Crystal record: BaSmGe2 (Cmcm)

BaSmGe2 was modelled from BaLaSi2 (Cmcm) by replacing Si by Ge, then replacing La by Sm.

The geometry is from PBEsol (420 eV cutoff) under symmetry constraints. Single-point runs followed with the hybrid HSE06. Values from the machine-learned potential PET-OMat-S follow a separate relaxation.

Computing times, on virtual CPUs of a shared AMD EPYC server
Method | k-points | One run
PBEsol | 8×8×5 | 2 min on 2 CPUs
r2SCAN | 8×8×5 | 3.7 min on 4 CPUs
HSE06 | 7×7×4 | 9.8 min on 16 CPUs
HSE12s | 7×7×4 | 7.1 min on 16 CPUs
PET-OMat-S | n/a | under 1 s on 1 CPU
One run is the wall time to compute the 8-atom cell from scratch, at fixed geometry with those k-points, plus any analysis of its bands, orbitals and charges, which differs between methods.

PBEsol: Without U the 4f levels lie too near the Fermi level. HSE06: An open 4f shell can settle in one of several states, which need not be the lowest. HSE06 tends to make a metal's bands too wide and its moments too large, so a GGA is often nearer to measurement. The density of states is a broadened average over interpolated bands, and can be 20% or more from the value at the Fermi level itself. The spins were started parallel, and another order may lie lower.

The crystal is orthorhombic (Cmcm). Its primitive cell in POSCAR format:
BaSmGe2
1.0
2.2908 -7.3349 0
2.2908 7.3349 0
0 0 6.7259
Ge Ba Sm
4 2 2
Direct
0.5842 0.4158 0.0573
0.4158 0.5842 0.9427
0.4158 0.5842 0.5573
0.5842 0.4158 0.4427
0.7736 0.2264 0.75
0.2264 0.7736 0.25
0.0409 0.9591 0.75
0.9591 0.0409 0.25

Property | Method and value
Formation energy (eV/atom) | PBEsol gives −0.711, PET-OMat-S gives −0.692
Spin moment per atom (μB) | PBEsol gives 1.51, HSE06 gives 1.52
Volume per atom (Å³) | PBEsol gives 28.25, PET-OMat-S gives 29.06
Bulk modulus (GPa) | PET-OMat-S gives 42
Density of states at E_F (states/eV per atom) | PBEsol gives 2.75, HSE06 gives 0.33

It has no band gap in PBEsol. It has none in HSE06 or HSE12s either.

At 0 K, PET-OMat-S finds no imaginary vibration in a supercell of 64 atoms.